Computed properties of LiS8 (C2)

This crystal was modelled from LiO8 (C2) by replacing O by S.

r2SCAN: meta-GGA DFT (our DFT code), gave the structure
HSE06: hybrid DFT (VASP), at the r2SCAN geometry
PBEsol: plane-wave DFT (our DFT code), relaxed for itself

Computing times, on virtual CPUs of a shared Intel Xeon server
Method | k-points | One run
r2SCAN (our DFT code) | 5×5×6 | 1.8 min on 1 CPU
r2SCAN (VASP) | 5×5×6 | not given
PBEsol (our DFT code) | 5×5×6 | 70 s on 1 CPU
r2SCAN (our DFT code, second run) | 5×5×6 | 4.2 min on 1 CPU
SCAN+rVV10 (VASP) | 5×5×6 | not given
HSE06 (VASP) | 6×6×6 | not given
One run is the wall time to compute the 9-atom cell from scratch, at fixed geometry with those k-points, plus any analysis of its bands, orbitals and charges, which differs between methods. HSE06 (VASP) takes its exact exchange from every second k-point along each axis.

A machine-learned potential finds that this structure, once disturbed, distorts and gains at least 12 meV per atom. The formation energy's elemental references include the S8 molecule. HSE06 tends to make a metal's bands too wide and its moments too large, so a GGA is often nearer to measurement. The density of states is a broadened average over interpolated bands, and can be 20% or more from the value at the Fermi level itself.

Property | r2SCAN | HSE06 | PBEsol
Formation energy (eV/atom) | −0.137 | n/a | −0.135
Volume per atom (Å³) | 21.93 | n/a | 20.49
Density of states at E_F (states/eV per atom) | 0.28 | 0.21 | 0.25

It has no band gap in r2SCAN, and the states at the Fermi level are mainly S p. It has none in HSE06 either. The hybrid HSE06 in our DFT code has no result, as its relaxation didn't settle in 14 steps. The hybrid HSE12s in our DFT code has no result, as its relaxation didn't settle in 14 steps.

At 0 K, PBEsol finds it unstable, with imaginary vibration at the zone centre (down to 96i cm⁻¹).

The crystal is monoclinic (C2). Its primitive cell in JSON:
{"lattice_angstrom": [[1.8524, -6.223, 0.2001], [6.481, -0.3927, 0.2001], [-3.1283, 2.4835, 4.8333]], "species": ["Li", "S", "S", "S", "S", "S", "S", "S", "S"], "fractional": [[0.9969, 0.0031, 0.0], [0.541, 0.5719, 0.6879], [0.4281, 0.459, 0.3121], [0.096, 0.0666, 0.6898], [0.9334, 0.904, 0.3102], [0.8572, 0.4211, 0.3212], [0.5789, 0.1428, 0.6788], [0.4831, 0.9811, 0.2987], [0.0189, 0.5169, 0.7013]]}